Relaxed structures: Mo2Ru2CoIrSi6

Shear strain was applied to Mo2Ru2CoIrSi6 between [010] and [001]. The strain is the decrease of the right angle between them, in hundredths of a radian. Indices refer to the conventional cell of the ordered crystal (Fmm2). Only the atoms relaxed in the strained cells.

Mo2Ru2CoIrSi6 (Fmm2), relaxed in r2SCAN+SOC (our DFT code):
{"group": "Fmm2", "cell": {"a": 7.947, "b": 8.037, "c": 11.368}, "sites": [["Co", "4a", 0, 0, 0.4936], ["Ir", "4a", 0, 0, 0.0072], ["Mo", "8d", 0.2444, 0, 0.3753], ["Ru", "8b", 0.25, 0.25, 0.2516], ["Si", "8c", 0, 0.2359, 0.6198], ["Si", "8c", 0, 0.2457, 0.3813], ["Si", "8d", 0.2333, 0, 0.6216]]}

Mo2Ru2CoIrSi6 (Fmm2), +1.2% shear strain between [010] and [001], relaxed in r2SCAN (our DFT code):
{"group": "Cm", "cell": {"a": 8.036, "b": 7.946, "c": 6.925, "beta": 124.78}, "sites": [["Co", "2a", 0.0071, 0.5, 0.013], ["Ir", "2a", 0.4943, 0.5, 0.9855], ["Mo", "4b", 0.125, 0.2557, 0.2493], ["Ru", "4b", 0.4974, 0.251, 0.4967], ["Si", "2a", 0.1189, 0.5, 0.7598], ["Si", "2a", 0.1483, 0, 0.7618], ["Si", "2a", 0.3627, 0.5, 0.2357], ["Si", "2a", 0.373, 0, 0.2388], ["Si", "4b", 0.3754, 0.2333, 0.7567]]}

Mo2Ru2CoIrSi6 (Fmm2), +1.2% shear strain between [010] and [001], relaxed in PBEsol (our DFT code):
{"group": "Cm", "cell": {"a": 7.998, "b": 7.931, "c": 6.9, "beta": 124.73}, "sites": [["Co", "2a", 0.0066, 0.5, 0.0119], ["Ir", "2a", 0.4946, 0.5, 0.9864], ["Mo", "4b", 0.1248, 0.2558, 0.2489], ["Ru", "4b", 0.4979, 0.2508, 0.4974], ["Si", "2a", 0.1186, 0.5, 0.7579], ["Si", "2a", 0.1457, 0, 0.7593], ["Si", "2a", 0.3634, 0.5, 0.2374], ["Si", "2a", 0.3737, 0, 0.2399], ["Si", "4b", 0.3759, 0.2341, 0.7573]]}

Mo2Ru2CoIrSi6 (Fmm2), +1.2% shear strain between [010] and [001], relaxed in BEEF-vdW (VASP):
{"group": "Cm", "cell": {"a": 8.094, "b": 8.001, "c": 6.965, "beta": 124.83}, "sites": [["Co", "2a", 0.0073, 0.5, 0.013], ["Ir", "2a", 0.4931, 0.5, 0.9828], ["Mo", "4b", 0.125, 0.2552, 0.2494], ["Ru", "4b", 0.498, 0.251, 0.498], ["Si", "2a", 0.1182, 0.5, 0.7595], ["Si", "2a", 0.1487, 0, 0.7614], ["Si", "2a", 0.363, 0.5, 0.2357], ["Si", "2a", 0.3728, 0, 0.2389], ["Si", "4b", 0.3755, 0.2324, 0.7569]]}

Mo2Ru2CoIrSi6 (Fmm2), +1.2% shear strain between [010] and [001], relaxed in HSE06 (our DFT code):
{"group": "Cm", "cell": {"a": 8.017, "b": 7.866, "c": 6.918, "beta": 124.72}, "sites": [["Co", "2a", 0.4928, 0, 0.9866], ["Ir", "2a", 0.0043, 0, 0.0119], ["Mo", "4b", 0.3744, 0.2443, 0.7492], ["Ru", "4b", 0.0039, 0.249, 0.5059], ["Si", "2a", 0.1275, 0.5, 0.7622], ["Si", "2a", 0.138, 0, 0.7657], ["Si", "2a", 0.3503, 0.5, 0.235], ["Si", "2a", 0.3795, 0, 0.2374], ["Si", "4b", 0.1256, 0.2658, 0.2455]]}

Mo2Ru2CoIrSi6 (Fmm2), +1.2% shear strain between [010] and [001], relaxed in HISS (our DFT code):
{"group": "Cm", "cell": {"a": 8.024, "b": 7.8, "c": 6.906, "beta": 124.83}, "sites": [["Co", "2a", 0.4927, 0, 0.9861], ["Ir", "2a", 0.0042, 0, 0.0114], ["Mo", "4b", 0.3737, 0.2443, 0.7479], ["Ru", "4b", 0.0046, 0.249, 0.5075], ["Si", "2a", 0.1286, 0.5, 0.7643], ["Si", "2a", 0.1393, 0, 0.7682], ["Si", "2a", 0.3474, 0.5, 0.2302], ["Si", "2a", 0.3789, 0, 0.2334], ["Si", "4b", 0.1261, 0.2661, 0.2478]]}

Mo2Ru2CoIrSi6 (Fmm2), +2.4% shear strain between [010] and [001], relaxed in r2SCAN (our DFT code):
{"group": "Cm", "cell": {"a": 8.036, "b": 7.946, "c": 6.885, "beta": 124.32}, "sites": [["Co", "2a", 0.0076, 0.5, 0.0126], ["Ir", "2a", 0.4957, 0.5, 0.9854], ["Mo", "4b", 0.1252, 0.2558, 0.2492], ["Ru", "4b", 0.4967, 0.2518, 0.497], ["Si", "2a", 0.1214, 0.5, 0.7589], ["Si", "2a", 0.1516, 0, 0.7627], ["Si", "2a", 0.3614, 0.5, 0.2346], ["Si", "2a", 0.3731, 0, 0.2406], ["Si", "4b", 0.3726, 0.2337, 0.7564]]}

Mo2Ru2CoIrSi6 (Fmm2), +2.4% shear strain between [010] and [001], relaxed in PBEsol (our DFT code):
{"group": "Cm", "cell": {"a": 7.998, "b": 7.931, "c": 6.861, "beta": 124.27}, "sites": [["Co", "2a", 0.0071, 0.5, 0.0116], ["Ir", "2a", 0.496, 0.5, 0.9863], ["Mo", "4b", 0.1251, 0.2559, 0.2488], ["Ru", "4b", 0.4972, 0.2516, 0.4976], ["Si", "2a", 0.121, 0.5, 0.7573], ["Si", "2a", 0.1488, 0, 0.76], ["Si", "2a", 0.3623, 0.5, 0.2366], ["Si", "2a", 0.3736, 0, 0.2413], ["Si", "4b", 0.3733, 0.2344, 0.757]]}

Mo2Ru2CoIrSi6 (Fmm2), +2.4% shear strain between [010] and [001], relaxed in BEEF-vdW (VASP):
{"group": "Cm", "cell": {"a": 8.095, "b": 8.001, "c": 6.926, "beta": 124.37}, "sites": [["Co", "2a", 0.0078, 0.5, 0.0126], ["Ir", "2a", 0.4947, 0.5, 0.9829], ["Mo", "4b", 0.1253, 0.2553, 0.2493], ["Ru", "4b", 0.4972, 0.2518, 0.4983], ["Si", "2a", 0.1208, 0.5, 0.7587], ["Si", "2a", 0.152, 0, 0.7623], ["Si", "2a", 0.3617, 0.5, 0.2346], ["Si", "2a", 0.3729, 0, 0.2406], ["Si", "4b", 0.3725, 0.2328, 0.7566]]}

Mo2Ru2CoIrSi6 (Fmm2), +2.4% shear strain between [010] and [001], relaxed in HSE06 (our DFT code):
{"group": "Cm", "cell": {"a": 8.018, "b": 7.866, "c": 6.878, "beta": 124.26}, "sites": [["Co", "2a", 0.0075, 0.5, 0.013], ["Ir", "2a", 0.4971, 0.5, 0.988], ["Mo", "4b", 0.1259, 0.2559, 0.2507], ["Ru", "4b", 0.4955, 0.2518, 0.4945], ["Si", "2a", 0.1227, 0.5, 0.7614], ["Si", "2a", 0.1527, 0, 0.7655], ["Si", "2a", 0.3607, 0.5, 0.2333], ["Si", "2a", 0.3726, 0, 0.2396], ["Si", "4b", 0.3719, 0.2346, 0.7543]]}

Mo2Ru2CoIrSi6 (Fmm2), +2.4% shear strain between [010] and [001], relaxed in HISS (our DFT code):
{"group": "Cm", "cell": {"a": 8.024, "b": 7.8, "c": 6.867, "beta": 124.37}, "sites": [["Co", "2a", 0.0075, 0.5, 0.0134], ["Ir", "2a", 0.4973, 0.5, 0.9887], ["Mo", "4b", 0.1266, 0.2559, 0.2521], ["Ru", "4b", 0.4947, 0.2518, 0.4929], ["Si", "2a", 0.1232, 0.5, 0.7651], ["Si", "2a", 0.1556, 0, 0.7707], ["Si", "2a", 0.3592, 0.5, 0.2304], ["Si", "2a", 0.3716, 0, 0.2375], ["Si", "4b", 0.3714, 0.2344, 0.7521]]}

Mo2Ru2CoIrSi6 (Fmm2), +3.6% shear strain between [010] and [001], relaxed in r2SCAN (our DFT code):
{"group": "Cm", "cell": {"a": 8.037, "b": 7.946, "c": 6.846, "beta": 123.85}, "sites": [["Co", "2a", 0.0078, 0.5, 0.0121], ["Ir", "2a", 0.4969, 0.5, 0.9854], ["Mo", "4b", 0.1256, 0.256, 0.249], ["Ru", "4b", 0.4963, 0.2525, 0.4974], ["Si", "2a", 0.1237, 0.5, 0.7583], ["Si", "2a", 0.1543, 0, 0.7632], ["Si", "2a", 0.3604, 0.5, 0.2341], ["Si", "2a", 0.3731, 0, 0.2421], ["Si", "4b", 0.37, 0.2343, 0.756]]}

Mo2Ru2CoIrSi6 (Fmm2), +3.6% shear strain between [010] and [001], relaxed in PBEsol (our DFT code):
{"group": "Cm", "cell": {"a": 7.999, "b": 7.931, "c": 6.822, "beta": 123.81}, "sites": [["Co", "2a", 0.0074, 0.5, 0.0112], ["Ir", "2a", 0.4972, 0.5, 0.9862], ["Mo", "4b", 0.1255, 0.256, 0.2486], ["Ru", "4b", 0.4967, 0.2523, 0.498], ["Si", "2a", 0.1232, 0.5, 0.7568], ["Si", "2a", 0.1515, 0, 0.7604], ["Si", "2a", 0.3612, 0.5, 0.236], ["Si", "2a", 0.3735, 0, 0.2427], ["Si", "4b", 0.3708, 0.2348, 0.7567]]}

Mo2Ru2CoIrSi6 (Fmm2), +3.6% shear strain between [010] and [001], relaxed in BEEF-vdW (VASP):
{"group": "Cm", "cell": {"a": 8.095, "b": 8.001, "c": 6.886, "beta": 123.91}, "sites": [["Co", "2a", 0.008, 0.5, 0.0119], ["Ir", "2a", 0.4961, 0.5, 0.983], ["Mo", "4b", 0.1256, 0.2555, 0.2491], ["Ru", "4b", 0.4966, 0.2525, 0.4987], ["Si", "2a", 0.1233, 0.5, 0.7581], ["Si", "2a", 0.1548, 0, 0.7628], ["Si", "2a", 0.3606, 0.5, 0.234], ["Si", "2a", 0.373, 0, 0.2422], ["Si", "4b", 0.3699, 0.2335, 0.7562]]}

Mo2Ru2CoIrSi6 (Fmm2), +3.6% shear strain between [010] and [001], relaxed in r2SCAN+SOC (our DFT code):
{"group": "Cm", "cell": {"a": 8.038, "b": 7.947, "c": 6.843, "beta": 123.88}, "sites": [["Co", "2a", 0.0077, 0.5, 0.0118], ["Ir", "2a", 0.4969, 0.5, 0.9855], ["Mo", "4b", 0.1256, 0.2559, 0.249], ["Ru", "4b", 0.4964, 0.2523, 0.4976], ["Si", "2a", 0.1235, 0.5, 0.7581], ["Si", "2a", 0.1538, 0, 0.7628], ["Si", "2a", 0.3606, 0.5, 0.2344], ["Si", "2a", 0.373, 0, 0.242], ["Si", "4b", 0.3702, 0.2345, 0.7561]]}

Mo2Ru2CoIrSi6 (Fmm2), +3.6% shear strain between [010] and [001], relaxed in HSE06 (our DFT code):
{"group": "Cm", "cell": {"a": 8.018, "b": 7.866, "c": 6.839, "beta": 123.8}, "sites": [["Co", "2a", 0.0078, 0.5, 0.0125], ["Ir", "2a", 0.4981, 0.5, 0.9878], ["Mo", "4b", 0.1262, 0.2561, 0.2506], ["Ru", "4b", 0.4952, 0.2523, 0.4951], ["Si", "2a", 0.1247, 0.5, 0.7605], ["Si", "2a", 0.1551, 0, 0.7656], ["Si", "2a", 0.3598, 0.5, 0.2329], ["Si", "2a", 0.3724, 0, 0.2409], ["Si", "4b", 0.3696, 0.2351, 0.7542]]}

Mo2Ru2CoIrSi6 (Fmm2), +3.6% shear strain between [010] and [001], relaxed in HISS (our DFT code):
{"group": "Cm", "cell": {"a": 8.025, "b": 7.8, "c": 6.827, "beta": 123.9}, "sites": [["Co", "2a", 0.0077, 0.5, 0.013], ["Ir", "2a", 0.4985, 0.5, 0.9887], ["Mo", "4b", 0.127, 0.256, 0.2521], ["Ru", "4b", 0.4942, 0.2522, 0.4933], ["Si", "2a", 0.1252, 0.5, 0.7641], ["Si", "2a", 0.1579, 0, 0.7708], ["Si", "2a", 0.3583, 0.5, 0.2299], ["Si", "2a", 0.3714, 0, 0.2386], ["Si", "4b", 0.3693, 0.235, 0.7521]]}
